MnHg2O3 (Pmmn)

The starting structure is that of Cu2CoO3 (Pmmn), with Co replaced by Mn, and Cu replaced by Hg.

VASP relaxed the atoms and the lattice in PBE+U, with PBE PAW potentials (O, Mn_pv, Hg), a 520 eV cutoff, Gaussian smearing of 0.05 eV, U = 3.9 eV on Mn d and 7×4×1 k-points along the computed cell's own vectors. r2SCAN was run once at that geometry, with no U, from the same starting spins. The spins are collinear and spin–orbit coupling is left out, so no moment has an orbital part. An atom's moment is the part within a sphere round it, so the atoms' moments needn't add up to the cell's. In a test, such moments on V to Ni lay typically 0.2 to 0.4 μB from measured ordered moments. In a test, a search of spin orders like the one below ended with antiparallel spins for three in four known antiferromagnets, and with parallel ones for seven in eight ferromagnets.

Computing times, on virtual CPUs of a shared server
Method | k-points | Work | Runs | Total CPU time
PBE+U (VASP) | 7×4×1 | 1 cell of 24 atoms, relaxed | 12 | 3.8 h
r2SCAN (VASP) | 7×4×1 | 1 cell of 24 atoms, fixed geometry | 1 | 44 min
A total includes any relaxation, mostly from another method's geometry, and further runs for band edges, spin states, other properties or references, whose cells and meshes can differ.

A machine-learned potential finds that the relaxed structure, once disturbed, distorts and gains about 37 meV per atom or more. The atoms moved far, or the cell changed much in shape, as it relaxed. So its bonds may not be those of the starting structure. In a metal, r2SCAN tends to overstate moments. The PBE+U formation energy is against the pure elements, each relaxed by the same method but with no U on Mn. It includes the fitted corrections of Wang et al. (2021) that the Materials Project uses: −0.687 eV for each O and −1.668 eV for each Mn. In a test on known compounds, such values lay typically 0.05 eV per atom from measured enthalpies, and over 0.18 in one case of ten. It doesn't show whether the crystal is stable against other compounds.

The crystal is orthorhombic (Pmmn). Its 24-atom cell in extended XYZ format, in Å:
24
Lattice="0 0 3.2778 5.5711 0 0 0 20.4639 0" pbc="T T T"
O 0 1.324 1.586
O 0 8.908 1.586
O 2.786 3.792 1.692
O 2.786 6.44 1.692
O 2.786 0 3.264
O 0 5.116 0.014
O 0 11.556 1.586
O 0 19.14 1.586
O 2.786 14.024 1.692
O 2.786 16.672 1.692
O 2.786 10.232 3.264
O 0 15.348 0.014
Mn 2.786 5.116 0.069
Mn 0 0 3.209
Mn 2.786 15.348 0.069
Mn 0 10.232 3.209
Hg 0 6.906 2.204
Hg 0 3.326 2.204
Hg 2.786 8.442 1.073
Hg 2.786 1.79 1.073
Hg 0 17.138 2.204
Hg 0 13.558 2.204
Hg 2.786 18.674 1.073
Hg 2.786 12.022 1.073

Spin moments in μB, in the same order of atoms:
PBE+U: −0.01 0.03 −0.01 −0.03 0.03 0.03 0.01 −0.03 0.01 0.03 −0.03 −0.03 4.52 4.52 −4.52 −4.52 −0.02 0.02 0.02 0.02 0.02 −0.02 −0.02 −0.02
r2SCAN: 0.02 0.00 0.02 0.00 0.05 0.05 −0.02 0.00 −0.02 0.00 −0.05 −0.05 4.39 4.39 −4.39 −4.39 −0.02 0.03 0.02 0.03 0.02 −0.03 −0.02 −0.03

Net spin moment of the 24-atom cell: PBE+U gives 0.00 μB, r2SCAN gives 0.00 μB
Formation energy: PBE+U gives −1.019 eV/atom
Volume: PBE+U gives 15.57 Å³ per atom

In PBE+U the state given has antiparallel spins that cancel, and no gap or one of under 0.1 eV. Its spins started with sizes of 5 μB on Mn. The cell was doubled to hold this order. The crystal was first relaxed from a start with parallel spins, and two other patterns of signs were then tried at that geometry. The lower lay 5 meV per atom of Mn below the first state, so it was relaxed in its turn and is the one given. The first had parallel spins, with a net moment of 19.49 μB for this cell. So small a difference leaves the true order open. The relaxation kept the symmetry of the atoms and their starting spins. Any distortions of under 0.02 Å were then averaged out.